Relaxed structures: TiBiAl2O6

One point defect at a time was put into TiBiAl2O6: O vacancy (site 2 of 2); Ti vacancy; Li interstitial. The perfect cell has 40 atoms. Its lattice was held, and the atoms relaxed.

TiBiAl2O6 (R3), spin-polarized, relaxed in r2SCAN:
{"group": "R3", "cell": {"a": 5.189, "c": 13.282}, "sites": [["Al", "3a", 0, 0, 0.2868], ["Al", "3a", 0, 0, 0.7803], ["Bi", "3a", 0, 0, 0.5155], ["O", "9b", 0.0076, 0.3899, 0.0431], ["O", "9b", 0.0162, 0.5707, 0.5473], ["Ti", "3a", 0, 0, 0.9923]]}

A neutral O vacancy (site 2 of 2) in TiBiAl2O6 (R3), 40-atom cell, spin-polarized, relaxed in r2SCAN:
39
Lattice="5.189 -2.9959 4.4274 0 5.9917 4.4274 -5.189 -2.9959 4.4274" pbc="T T T"
Ti 0.017 0.063 0.107
Al 0.014 -0.01 2.912
O -1.013 -1.314 3.825
O 1.672 -0.269 3.835
O -0.54 1.526 3.824
Ti 0.025 -2.883 4.533
Ti 2.519 1.441 4.55
Ti -2.549 1.554 4.515
Al -2.59 -1.509 5.036
Al 0.025 3.023 5.027
Al 2.561 -1.511 5.072
O -2.359 0.11 5.922
O 3.767 -2.589 6.032
O 1.092 -2.104 5.999
O -4.109 -2.016 6.008
O 2.929 0.023 6.049
O 1.213 1.953 6.014
O -1.486 2.465 6.011
O 0.347 4.59 5.99
O -1.421 -2.513 6.078
Bi -0.202 0.248 6.69
Al -0.004 -2.933 7.324
Al -2.725 1.527 7.288
Al 2.616 1.486 7.34
O 1.638 -3.339 8.197
O 4.253 1.216 8.244
O -0.976 -4.312 8.273
O -3.585 0.229 8.284
O -3.121 2.972 8.34
O 2.038 3.013 8.267
O -0.533 -1.516 8.369
O 1.67 0.181 8.367
Al 0.028 -0.109 9.529
O 0.203 1.549 10.272
O -1.548 -0.539 10.401
O 1.161 -1.044 10.519
Bi -0.041 -3.019 10.849
Bi -2.561 1.513 10.813
Bi 2.537 1.578 10.826

A neutral O vacancy (site 2 of 2) in TiBiAl2O6 (R3), 40-atom cell, spin-polarized, relaxed in PBEsol:
39
Lattice="5.1799 -2.9906 4.4319 0 5.9812 4.4319 -5.1799 -2.9906 4.4319" pbc="T T T"
Ti 0 0.037 0.118
Al 0.024 -0.017 2.929
O -1.019 -1.333 3.824
O 1.669 -0.226 3.842
O -0.59 1.521 3.842
Ti 0.023 -2.917 4.543
Ti -2.541 1.514 4.546
Ti 2.552 1.467 4.563
Al -2.584 -1.498 5.025
Al 2.547 -1.491 5.034
Al 0.013 3.01 5.027
O 3.774 -2.567 6.017
O 1.07 -2.074 5.994
O -4.116 -2.008 6
O -2.344 0.097 5.955
O 2.912 0.055 6.028
O 1.225 1.942 6.003
O -1.488 2.455 6.032
O 0.345 4.582 5.993
O -1.407 -2.505 6.067
Bi -0.164 0.228 6.685
Al 0.002 -2.947 7.334
Al -2.704 1.512 7.329
Al 2.612 1.494 7.359
O 1.657 -3.278 8.222
O -0.974 -4.314 8.291
O -3.601 0.184 8.288
O 4.249 1.26 8.283
O -3.198 2.988 8.339
O 1.988 3.002 8.29
O -0.57 -1.528 8.399
O 1.684 0.162 8.388
Al 0.043 -0.095 9.541
O 0.223 1.552 10.324
O -1.525 -0.532 10.437
O 1.184 -1.065 10.515
Bi -0.035 -3.024 10.829
Bi -2.533 1.522 10.752
Bi 2.554 1.568 10.819

A neutral Ti vacancy in TiBiAl2O6 (R3), 40-atom cell, spin-polarized, relaxed in r2SCAN:
{"group": "R3", "cell": {"a": 10.378, "c": 13.282}, "sites": [["Al", "3a", 0, 0, 0.2067], ["Al", "3a", 0, 0, 0.7081], ["Al", "9b", 0.0124, 0.5076, 0.715], ["Al", "9b", 0.1594, 0.8258, 0.5535], ["Bi", "3a", 0, 0, 0.452], ["Bi", "9b", 0.1643, 0.3338, 0.8178], ["O", "9b", 0.0068, 0.8472, 0.6232], ["O", "9b", 0.0124, 0.2256, 0.4483], ["O", "9b", 0.0146, 0.7249, 0.4486], ["O", "9b", 0.0153, 0.792, 0.951], ["O", "9b", 0.0235, 0.351, 0.6263], ["O", "9b", 0.0612, 0.1754, 0.1382], ["O", "9b", 0.1558, 0.1386, 0.3036], ["O", "9b", 0.1763, 0.054, 0.7823], ["Ti", "9b", 0.0034, 0.5036, 0.0054]]}

A neutral Ti vacancy in TiBiAl2O6 (R3), 40-atom cell, spin-polarized, relaxed in PBEsol:
{"group": "R3", "cell": {"a": 10.36, "c": 13.296}, "sites": [["Al", "3a", 0, 0, 0.2091], ["Al", "3a", 0, 0, 0.7076], ["Al", "9b", 0.0114, 0.5069, 0.7145], ["Al", "9b", 0.1604, 0.8261, 0.5528], ["Bi", "3a", 0, 0, 0.4542], ["Bi", "9b", 0.1658, 0.3354, 0.817], ["O", "9b", 0.0053, 0.8465, 0.6223], ["O", "9b", 0.013, 0.2263, 0.449], ["O", "9b", 0.0153, 0.7931, 0.9506], ["O", "9b", 0.0155, 0.7246, 0.4478], ["O", "9b", 0.0233, 0.3507, 0.6275], ["O", "9b", 0.0638, 0.1766, 0.1397], ["O", "9b", 0.1563, 0.1379, 0.3047], ["O", "9b", 0.1764, 0.0534, 0.7814], ["Ti", "9b", 0.0035, 0.5033, 0.0045]]}

A neutral Li interstitial in TiBiAl2O6 (R3), 40-atom cell, spin-polarized, relaxed in r2SCAN:
{"group": "R3", "cell": {"a": 10.378, "c": 13.282}, "sites": [["Al", "3a", 0, 0, 0.2277], ["Al", "3a", 0, 0, 0.6948], ["Al", "9b", 0.0007, 0.4997, 0.2177], ["Al", "9b", 0.1652, 0.8306, 0.0484], ["Bi", "3a", 0, 0, 0.4748], ["Bi", "9b", 0.1683, 0.831, 0.8197], ["Li", "3a", 0, 0, 0.8615], ["O", "9b", 0.0006, 0.303, 0.9608], ["O", "9b", 0.0035, 0.2222, 0.4568], ["O", "9b", 0.0055, 0.8158, 0.9531], ["O", "9b", 0.0163, 0.7225, 0.4487], ["O", "9b", 0.0248, 0.8616, 0.6171], ["O", "9b", 0.0619, 0.1646, 0.127], ["O", "9b", 0.1672, 0.0477, 0.7823], ["O", "9b", 0.173, 0.1364, 0.2934], ["Ti", "3a", 0, 0, 0.0283], ["Ti", "9b", 0.1618, 0.3376, 0.3394]]}

A neutral Li interstitial in TiBiAl2O6 (R3), 40-atom cell, spin-polarized, relaxed in PBEsol:
{"group": "R3", "cell": {"a": 10.36, "c": 13.296}, "sites": [["Al", "3a", 0, 0, 0.2281], ["Al", "3a", 0, 0, 0.6934], ["Al", "9b", 0.0003, 0.5004, 0.219], ["Al", "9b", 0.1655, 0.8321, 0.0466], ["Bi", "3a", 0, 0, 0.4722], ["Bi", "9b", 0.1678, 0.3373, 0.8158], ["Li", "3a", 0, 0, 0.8616], ["O", "9b", 0.0052, 0.8183, 0.9547], ["O", "9b", 0.0066, 0.224, 0.4549], ["O", "9b", 0.0138, 0.7218, 0.45], ["O", "9b", 0.0211, 0.8574, 0.6185], ["O", "9b", 0.0271, 0.3604, 0.6276], ["O", "9b", 0.0599, 0.1643, 0.1277], ["O", "9b", 0.1687, 0.0504, 0.7817], ["O", "9b", 0.1727, 0.1412, 0.2941], ["Ti", "3a", 0, 0, 0.029], ["Ti", "9b", 0.1637, 0.3358, 0.3415]]}
